Relaxed structures: In2BiS4

In In2BiS4, a fraction x of the S atoms was replaced by Se. Every composition used one cell of 14 atoms with 8 of these sites, and the atoms and the lattice relaxed.

In4Bi2SeS7 (Cm), relaxed in PBEsol (VASP):
{"group": "Cm", "cell": {"a": 13.9, "b": 7.937, "c": 8.085, "beta": 125.38}, "sites": [["Bi", "2a", 0.0019, 0, 0.5005], ["Bi", "2a", 0.0021, 0, 0.006], ["In", "2a", 0.1246, 0.5, 0.8604], ["In", "2a", 0.3701, 0, 0.1234], ["In", "4b", 0.2507, 0.2449, 0.5052], ["S", "2a", 0.2485, 0, 0.2751], ["S", "2a", 0.2513, 0.5, 0.7252], ["S", "2a", 0.252, 0, 0.7305], ["S", "4b", 0.0128, 0.2463, 0.2642], ["S", "4b", 0.4876, 0.2538, 0.7375], ["Se", "2a", 0.2471, 0.5, 0.2653]]}

In2BiSe2S2 (Imma), relaxed in PBEsol (VASP):
{"group": "Imma", "cell": {"a": 8.131, "b": 8.178, "c": 11.425}, "sites": [["Bi", "4a", 0, 0, 0], ["In", "4d", 0.25, 0.25, 0.75], ["In", "4e", 0, 0.25, 0.3486], ["S", "8h", 0, 0.0297, 0.7545], ["Se", "8i", 0.2454, 0.25, 0.5056]]}

In2BiSe3S (C2/m), relaxed in PBEsol (VASP):
{"group": "C2/m", "cell": {"a": 14.203, "b": 8.208, "c": 8.277, "beta": 125.4}, "sites": [["Bi", "2a", 0, 0, 0], ["Bi", "2c", 0, 0, 0.5], ["In", "4e", 0.25, 0.25, 0], ["In", "4i", 0.1421, 0.5, 0.3739], ["S", "4i", 0.2434, 0, 0.7772], ["Se", "4i", 0.2484, 0.5, 0.7689], ["Se", "8j", 0.0079, 0.251, 0.7591]]}

In2BiSe4 (Imma), relaxed in PBEsol (VASP):
{"group": "Imma", "cell": {"a": 8.282, "b": 8.366, "c": 11.761}, "sites": [["Bi", "4a", 0, 0, 0], ["In", "4d", 0.25, 0.25, 0.75], ["In", "4e", 0, 0.25, 0.3678], ["Se", "8h", 0, 0.0241, 0.751], ["Se", "8i", 0.2475, 0.25, 0.9891]]}
